Relaxed structures: InSbOF5

Shear strain was applied to InSbOF5 between [001] and [010]. The strain is the decrease of the right angle between them, in hundredths of a radian. Indices refer to the conventional cell of the ordered crystal (C2/m). Only the atoms relaxed in the strained cells.

InSbOF5 (C2/m), +2.25% shear strain between [001] and [010], relaxed in PBEsol (Quantum ESPRESSO):
{"group": "P-1", "cell": {"a": 5.842, "b": 5.894, "c": 8.381, "alpha": 70.38, "beta": 71.84, "gamma": 74.08}, "sites": [["F", "2i", 0.1053, 0.7269, 0.2086], ["F", "2i", 0.1578, 0.1911, 0.1708], ["F", "2i", 0.2552, 0.273, 0.5004], ["F", "2i", 0.3011, 0.8963, 0.7816], ["F", "2i", 0.4073, 0.4088, 0.757], ["In", "1e", 0.5, 0.5, 0], ["In", "1h", 0.5, 0.5, 0.5], ["O", "2i", 0.1876, 0.8229, 0.4969], ["Sb", "2i", 0.0417, 0.0343, 0.6639]]}

InSbOF5 (C2/m), +4.5% shear strain between [001] and [010], relaxed in PBEsol (Quantum ESPRESSO):
{"group": "P-1", "cell": {"a": 5.816, "b": 5.92, "c": 8.383, "alpha": 69.64, "beta": 72.58, "gamma": 74.08}, "sites": [["F", "2i", 0.1034, 0.7384, 0.2058], ["F", "2i", 0.1428, 0.2038, 0.1707], ["F", "2i", 0.2488, 0.2795, 0.5001], ["F", "2i", 0.3133, 0.8972, 0.7774], ["F", "2i", 0.4081, 0.4087, 0.7569], ["In", "1e", 0.5, 0.5, 0], ["In", "1h", 0.5, 0.5, 0.5], ["O", "2i", 0.1914, 0.8271, 0.4948], ["Sb", "2i", 0.0455, 0.0314, 0.6636]]}

InSbOF5 (C2/m), +6.75% shear strain between [001] and [010], relaxed in PBEsol (Quantum ESPRESSO):
{"group": "P-1", "cell": {"a": 5.791, "b": 5.946, "c": 8.354, "alpha": 110.53, "beta": 95.34, "gamma": 105.9}, "sites": [["F", "2i", 0.1002, 0.0476, 0.796], ["F", "2i", 0.129, 0.6152, 0.8296], ["F", "2i", 0.2439, 0.2159, 0.5006], ["F", "2i", 0.3246, 0.3284, 0.2263], ["F", "2i", 0.41, 0.8352, 0.2432], ["In", "1e", 0.5, 0.5, 0], ["In", "1f", 0.5, 0, 0.5], ["O", "2i", 0.1944, 0.6761, 0.5068], ["Sb", "2i", 0.0494, 0.308, 0.3368]]}
